Orthorhombic Ba4Ni6MoO16 from first principles

The starting structure is that of Ca4Al6WO16 (I-43m), with Al replaced by Ni, W replaced by Mo, and Ca replaced by Ba.

VASP relaxed the atoms and the lattice in PBE+U, with PBE PAW potentials (O, Ni_pv, Mo_pv, Ba_sv_GW), a 520 eV cutoff, Gaussian smearing of 0.05 eV, U = 6.2 eV on Ni d, U = 4.38 eV on Mo d and 3×3×3 k-points along the computed cell's own vectors. r2SCAN was run once at that geometry, with no U, from the same starting spins. The spins are collinear and spin–orbit coupling is left out, so no moment has an orbital part. An atom's moment is the part within a sphere round it, so the atoms' moments needn't add up to the cell's. In a test, such moments on V to Ni lay typically 0.2 to 0.4 μB from measured ordered moments. In a test, a search of spin orders like the one below ended with antiparallel spins for three in four known antiferromagnets, and with parallel ones for seven in eight ferromagnets.

Computing times, on virtual CPUs of a shared Intel Xeon server
Method | k-points | Work | Runs | Total CPU time
PBE+U (VASP) | 3×3×3 | 1 cell of 27 atoms, relaxed | 12 | 11 h
r2SCAN (VASP) | 3×3×3 | 1 cell of 27 atoms, fixed geometry | 1 | 1.7 h
A total includes any relaxation, mostly from another method's geometry, and further runs for band edges, spin states, other properties or references, whose cells and meshes can differ.

The PBE+U formation energy is against the pure elements, each relaxed by the same method but with no U on Ni or Mo. It includes the fitted corrections of Wang et al. (2021) that the Materials Project uses: −0.687 eV for each O, −2.541 eV for each Ni and −3.202 eV for each Mo. In a test on known compounds, such values lay typically 0.05 eV per atom from measured enthalpies, and over 0.18 in one case of ten. It doesn't show whether the crystal is stable against other compounds.

The crystal is orthorhombic (Fmm2). Its 27-atom cell in JSON:
{"lattice_angstrom": [[-4.9985, 4.9932, 4.9932], [4.9985, -4.9933, 4.9933], [4.9985, 4.9933, -4.9933]], "species": ["O", "O", "O", "O", "O", "O", "O", "O", "O", "O", "O", "O", "O", "O", "O", "O", "Ni", "Ni", "Ni", "Ni", "Ni", "Ni", "Mo", "Ba", "Ba", "Ba", "Ba"], "fractional": [[0.678, 0.3352, 0.3352], [0.663, 0.6611, 0.3283], [0.663, 0.3283, 0.6611], [0.6627, 0.9984, 0.3397], [0.6627, 0.3397, 0.9984], [0.3373, 0.677, 0.3357], [0.337, 0.9981, 0.6653], [0.0, 0.662, 0.3384], [0.0, 0.3384, 0.662], [0.337, 0.6653, 0.9981], [0.3373, 0.3357, 0.677], [0.7951, 0.799, 0.799], [0.0, 0.0034, 0.2084], [0.2049, 0.0039, 0.0039], [0.0, 0.2084, 0.0034], [0.322, 0.6572, 0.6572], [0.5, 0.2476, 0.7476], [0.7501, 0.2477, 0.498], [0.7501, 0.498, 0.2477], [0.2499, 0.4976, 0.7479], [0.2499, 0.7479, 0.4976], [0.5, 0.7476, 0.2476], [0.0, 0.0038, 0.0038], [0.0, 0.9977, 0.5076], [0.0, 0.5076, 0.9977], [0.498, 0.4957, 0.4957], [0.502, 0.9977, 0.9977]]}

Spin moments in μB, in the same order of atoms:
PBE+U: 0.00 −0.29 0.29 −0.02 0.02 −0.02 0.29 0.00 0.00 −0.29 0.02 0.00 0.00 0.00 0.00 0.00 2.04 2.00 −2.00 −2.00 2.00 −2.04 0.00 0.00 0.00 0.00 0.00
r2SCAN: 0.00 −0.36 0.36 −0.03 0.03 −0.03 0.36 0.00 0.00 −0.36 0.03 0.00 0.00 0.00 0.00 0.00 1.81 1.73 −1.73 −1.73 1.73 −1.81 0.00 0.00 0.00 0.00 0.00

Net spin moment of the 27-atom cell: PBE+U gives 0.00 μB, r2SCAN gives 0.00 μB
Formation energy: PBE+U gives −1.781 eV/atom
Volume: PBE+U gives 18.46 Å³ per atom

In PBE+U the state given has antiparallel spins that cancel, and a gap at the computed k-points. Its spins started with sizes of 1 μB on Ni. The crystal was first relaxed from a start with parallel spins, and two other patterns of signs were then tried at that geometry. The lower lay 176 meV per atom of Ni below the first state, so it was relaxed in its turn and is the one given. The first had parallel spins, with a net moment of 18.00 μB for this cell. An order that wasn't tried may lie lower. The relaxation kept the symmetry of the atoms and their starting spins. Any distortions of under 0.02 Å were then averaged out. The crystal started in the space group I-43m and ended in Fmm2. That change may belong to this one state at 0 K, and need not be seen in a sample.